Crystal record: Mg6SSe5 (C2/m)

The starting structure is a calculated one from the Alexandria database (agm006137149).

The geometry is from HSE06 (our DFT code, 420 eV cutoff) under symmetry constraints. Values from r2SCAN (our DFT code) and the machine-learned potential MACE-MPA-0 follow a separate relaxation.

Computing times, on virtual CPUs of a shared AMD EPYC server
Method | k-points | One run
HSE06 (our DFT code) | 5×5×4 | 86 s on 4 CPUs
HSE06 (VASP) | 3×3×3 | not given
r2SCAN (our DFT code) | 5×5×4 | 92 s on 1 CPU
SCAN (VASP) | 5×5×4 | not given
HSEsol (VASP) | 3×3×2 | not given
MACE-MPA-0 | n/a | under 1 s on 1 CPU
One run is the wall time to compute the 12-atom cell from scratch, at fixed geometry with those k-points, plus any analysis of its bands, orbitals and charges, which differs between methods. Semilocal runs correct the energies, forces and stresses of HSE06 (VASP) for a coarse k-mesh, and a single run's time leaves them out.

The formation energy's elemental references include the S8 molecule.

The crystal is monoclinic (C2/m). Its primitive cell in POSCAR format:
Mg6SSe5
1.0
3.3203 -5.751 0.0006
3.3203 5.751 0.0006
-2.214 0 6.2579
Mg S Se
6 1 5
Direct
0.2577 0.2577 0.7463
0.7423 0.7423 0.2537
0.9067 0.5821 0.7466
0.0933 0.4179 0.2534
0.4179 0.0933 0.2534
0.5821 0.9067 0.7466
0.5 0.5 0.5
0 0 0
0.667 0.333 0
0.333 0.667 0
0.8331 0.1669 0.5
0.1669 0.8331 0.5

Mg has 1 S at 2.65 and 5 Se at 2.70 to 2.77 Å.

At 0 K, PBEsol in our DFT code finds no imaginary vibration at the zone centre.

Property | HSE06 | r2SCAN | MACE-MPA-0
Band gap (eV) | 2.78 | 2.58 | n/a
Formation energy (eV/atom) | −1.428 | −1.493 | −1.268
Volume per atom (Å³) | 19.92 | 20.00 | 20.29
Bulk modulus (GPa) | n/a | n/a | 63
Harmonic-mean hole mass (m_e) | n/a | 0.42 | n/a
Shear modulus (GPa) | n/a | n/a | 43

In HSE06 the gap is indirect; the valence edge is mainly Se p. GAM in the program VASP disagrees on the formation energy, giving −0.728 eV/atom. PBEsol in our DFT code disagrees on the band gap, giving 1.87 eV.